Relaxed structures: Pd

Films of Pd with (10-10) faces were cut to different thicknesses. Each has the bulk's composition, and bare surfaces. The in-plane lattice was held at the bulk's, and all atoms relaxed.

Pd (P63/mmc), relaxed in revPBE (our DFT code):
{"group": "P6_3/mmc", "cell": {"a": 2.786, "c": 4.677}, "sites": [["Pd", "2c", "1/3", "2/3", 0.25]]}

The (10-10) surface of Pd (P63/mmc), 4.8 Å film, relaxed in PBE (VASP):
4
Lattice="2.7665 0 0 0 4.6409 0 0 0 16.1932" pbc="T T F"
Pd 0 1.16 6.918
Pd 1.383 3.481 6.92
Pd 1.383 1.16 9.273
Pd 0 3.481 9.275

The (10-10) surface of Pd (P63/mmc), 4.8 Å film, relaxed in revPBE (our DFT code):
4
Lattice="2.7858 0 0 0 4.6767 0 0 0 16.1932" pbc="T T F"
Pd 0 1.169 6.908
Pd 1.393 3.507 6.91
Pd 1.393 1.169 9.284
Pd 0 3.507 9.285

The (10-10) surface of Pd (P63/mmc), 4.8 Å film, relaxed in r2SCAN (our DFT code):
4
Lattice="2.7381 0 0 0 4.6205 0 0 0 16.1932" pbc="T T F"
Pd 0 1.155 6.925
Pd 1.369 3.465 6.925
Pd 1.369 1.155 9.268
Pd 0 3.465 9.268

The (10-10) surface of Pd (P63/mmc), 4.8 Å film, relaxed in BLYP (SIESTA):
4
Lattice="2.8177 0 0 0 4.7596 0 0 0 16.1932" pbc="T T F"
Pd 0 1.19 6.892
Pd 1.409 3.57 6.892
Pd 1.409 1.19 9.302
Pd 0 3.57 9.302

The (10-10) surface of Pd (P63/mmc), 9.6 Å film, relaxed in PBE (VASP):
8
Lattice="2.7665 0 0 0 4.6409 0 0 0 20.983" pbc="T T F"
Pd 0 1.16 6.962
Pd 1.383 3.481 6.965
Pd 1.383 1.16 9.32
Pd 0 3.481 9.324
Pd 0 1.16 11.659
Pd 1.383 3.481 11.663
Pd 1.383 1.16 14.018
Pd 0 3.481 14.021

The (10-10) surface of Pd (P63/mmc), 9.6 Å film, relaxed in revPBE (our DFT code):
8
Lattice="2.7858 0 0 0 4.6767 0 0 0 20.983" pbc="T T F"
Pd 0 1.169 6.94
Pd 1.393 3.507 6.936
Pd 1.393 1.169 9.316
Pd 0 3.507 9.312
Pd 0 1.169 11.671
Pd 1.393 3.507 11.667
Pd 1.393 1.169 14.047
Pd 0 3.507 14.043

The (10-10) surface of Pd (P63/mmc), 9.6 Å film, relaxed in r2SCAN (our DFT code):
8
Lattice="2.7381 0 0 0 4.6205 0 0 0 20.983" pbc="T T F"
Pd 0 1.155 6.989
Pd 1.369 3.465 6.99
Pd 1.369 1.155 9.331
Pd 0 3.465 9.332
Pd 0 1.155 11.651
Pd 1.369 3.465 11.652
Pd 1.369 1.155 13.993
Pd 0 3.465 13.994

The (10-10) surface of Pd (P63/mmc), 9.6 Å film, relaxed in BLYP (SIESTA):
8
Lattice="2.8177 0 0 0 4.7596 0 0 0 20.983" pbc="T T F"
Pd 0 1.19 6.892
Pd 1.409 3.57 6.892
Pd 1.409 1.19 9.3
Pd 0 3.57 9.3
Pd 0 1.19 11.683
Pd 1.409 3.57 11.683
Pd 1.409 1.19 14.091
Pd 0 3.57 14.091

The (10-10) surface of Pd (P63/mmc), 14.4 Å film, relaxed in PBE (VASP):
12
Lattice="2.7665 0 0 0 4.6409 0 0 0 25.7727" pbc="T T F"
Pd 1.383 3.481 6.754
Pd 0 1.16 7.17
Pd 0 3.481 9.095
Pd 1.383 1.16 9.591
Pd 1.383 3.481 11.431
Pd 0 1.16 11.976
Pd 0 3.481 13.796
Pd 1.383 1.16 14.342
Pd 1.383 3.481 16.182
Pd 0 1.16 16.678
Pd 0 3.481 18.603
Pd 1.383 1.16 19.018

The (10-10) surface of Pd (P63/mmc), 14.4 Å film, relaxed in revPBE (our DFT code):
12
Lattice="2.7858 0 0 0 4.6767 0 0 0 25.7727" pbc="T T F"
Pd 1.393 3.507 6.708
Pd 0 1.169 7.131
Pd 0 3.507 9.067
Pd 1.393 1.169 9.571
Pd 1.393 3.507 11.419
Pd 0 1.169 11.973
Pd 0 3.507 13.8
Pd 1.393 1.169 14.354
Pd 1.393 3.507 16.202
Pd 0 1.169 16.706
Pd 0 3.507 18.642
Pd 1.393 1.169 19.065

The (10-10) surface of Pd (P63/mmc), 14.4 Å film, relaxed in r2SCAN (our DFT code):
12
Lattice="2.7381 0 0 0 4.6205 0 0 0 25.7727" pbc="T T F"
Pd 1.369 3.465 6.975
Pd 0 1.155 7.089
Pd 0 3.465 9.318
Pd 1.369 1.155 9.447
Pd 1.369 3.465 11.645
Pd 0 1.155 11.789
Pd 0 3.465 13.984
Pd 1.369 1.155 14.127
Pd 1.369 3.465 16.325
Pd 0 1.155 16.455
Pd 0 3.465 18.683
Pd 1.369 1.155 18.798

The (10-10) surface of Pd (P63/mmc), 14.4 Å film, relaxed in BLYP (SIESTA) (doubtful):
12
Lattice="2.8177 0 0 0 4.7596 0 0 0 25.7727" pbc="T T F"
Pd 0 1.19 6.868
Pd 1.409 3.57 6.868
Pd 1.409 1.19 9.282
Pd 0 3.57 9.282
Pd 0 1.19 11.682
Pd 1.409 3.57 11.682
Pd 1.409 1.19 14.091
Pd 0 3.57 14.091
Pd 0 1.19 16.491
Pd 1.409 3.57 16.491
Pd 1.409 1.19 18.904
Pd 0 3.57 18.905

The (10-10) surface of Pd (P63/mmc), 19.2 Å film, relaxed in PBE (VASP):
16
Lattice="2.7665 0 0 0 4.6409 0 0 0 30.5625" pbc="T T F"
Pd 1.383 3.481 6.699
Pd 0 1.16 7.204
Pd 0 3.481 9.032
Pd 1.383 1.16 9.648
Pd 1.383 3.481 11.367
Pd 0 1.16 12.054
Pd 0 3.481 13.734
Pd 1.383 1.16 14.445
Pd 1.383 3.481 16.117
Pd 0 1.16 16.828
Pd 0 3.481 18.509
Pd 1.383 1.16 19.196
Pd 1.383 3.481 20.914
Pd 0 1.16 21.53
Pd 0 3.481 23.358
Pd 1.383 1.16 23.864

The (10-10) surface of Pd (P63/mmc), 19.2 Å film, relaxed in revPBE (our DFT code):
16
Lattice="2.7858 0 0 0 4.6767 0 0 0 30.5625" pbc="T T F"
Pd 1.393 3.507 6.633
Pd 0 1.169 7.149
Pd 0 3.507 8.985
Pd 1.393 1.169 9.612
Pd 1.393 3.507 11.337
Pd 0 1.169 12.034
Pd 0 3.507 13.722
Pd 1.393 1.169 14.442
Pd 1.393 3.507 16.121
Pd 0 1.169 16.841
Pd 0 3.507 18.528
Pd 1.393 1.169 19.226
Pd 1.393 3.507 20.951
Pd 0 1.169 21.577
Pd 0 3.507 23.414
Pd 1.393 1.169 23.93

The (10-10) surface of Pd (P63/mmc), 19.2 Å film, relaxed in r2SCAN (our DFT code):
16
Lattice="2.7381 0 0 0 4.6205 0 0 0 30.5625" pbc="T T F"
Pd 1.369 3.465 6.847
Pd 0 1.155 7.259
Pd 0 3.465 9.163
Pd 1.369 1.155 9.668
Pd 1.369 3.465 11.465
Pd 0 1.155 12.049
Pd 0 3.465 13.798
Pd 1.369 1.155 14.413
Pd 1.369 3.465 16.149
Pd 0 1.155 16.764
Pd 0 3.465 18.514
Pd 1.369 1.155 19.098
Pd 1.369 3.465 20.895
Pd 0 1.155 21.399
Pd 0 3.465 23.304
Pd 1.369 1.155 23.716

The (10-10) surface of Pd (P63/mmc), 19.2 Å film, relaxed in BLYP (SIESTA) (doubtful):
16
Lattice="2.8177 0 0 0 4.7596 0 0 0 30.5625" pbc="T T F"
Pd 0 1.19 6.847
Pd 1.409 3.57 6.847
Pd 1.409 1.19 9.259
Pd 0 3.57 9.258
Pd 0 1.19 11.66
Pd 1.409 3.57 11.658
Pd 1.409 1.19 14.074
Pd 0 3.57 14.072
Pd 0 1.19 16.49
Pd 1.409 3.57 16.488
Pd 1.409 1.19 18.905
Pd 0 3.57 18.903
Pd 0 1.19 21.305
Pd 1.409 3.57 21.304
Pd 1.409 1.19 23.716
Pd 0 3.57 23.715
